Tetragonal Ta2V2WFe from first principles

Ta2V2WFe was derived from Ta4WCr (P4/mmm) by replacing 50% of the Ta by V in an ordered pattern, then replacing Cr by Fe.

Method
We optimised the atoms and lattice with plane-wave r2SCAN in our DFT code, keeping the symmetry. We then ran PBEsol+SOC (VASP) on the result. For comparison we relaxed it with PBEsol (our DFT code).

Computing times, on virtual CPUs of a shared AMD EPYC server
Method | k-points | One run
r2SCAN (our DFT code) | 12×12×4 | 2 min on 1 CPU
PBEsol (our DFT code) | 12×12×4 | 80 s on 1 CPU
PBEsol+SOC (VASP) | 12×12×4 | not given
r2SCAN+rVV10 (our DFT code) | 12×12×4 | 82 s on 1 CPU
One run is the wall time to compute the 6-atom cell from scratch, at fixed geometry with those k-points, plus any analysis of its bands, orbitals and charges, which differs between methods.

r2SCAN tends to overstate a metal's moments. The density of states is a broadened average over interpolated bands, and can be 20% or more from the value at the Fermi level itself. Bulk Ta2V2WFe was computed with parallel spins. At its relaxed geometry under PBEsol, one antiparallel start ends within 15 meV per magnetic atom, so the true order is left open. That test may not hold for r2SCAN, which finds much larger moments.

Structure
{"space_group": "P4mm (No. 99)", "abc_angstrom": [3.1, 3.1, 9.356], "angles": [90, 90, 90], "sites": [["Fe", "1b", 0.5, 0.5, 0.505], ["Ta", "1a", 0, 0, 0.3403], ["V", "1a", 0, 0, 0.6533], ["V", "1b", 0.5, 0.5, 0.1656], ["Ta", "1b", 0.5, 0.5, 0.8276], ["W", "1a", 0, 0, 0.0082]]}

Properties
Property | Method and value
Formation energy (eV/atom) | PBEsol gives −0.082
Spin moment per atom (μB) | PBEsol gives 0.04, PBEsol+SOC gives 0.04
Volume per atom (Å³) | PBEsol gives 14.47
Bulk modulus (GPa) | PBEsol gives 229
Density of states at E_F (states/eV per atom) | PBEsol gives 0.71, PBEsol+SOC gives 0.73
Shear modulus (GPa) | PBEsol gives 73

The hybrid HISS in our DFT code has no result, as its electronic state failed the program's own checks.

Stability
At 0 K, r2SCAN finds no imaginary vibration at the zone centre.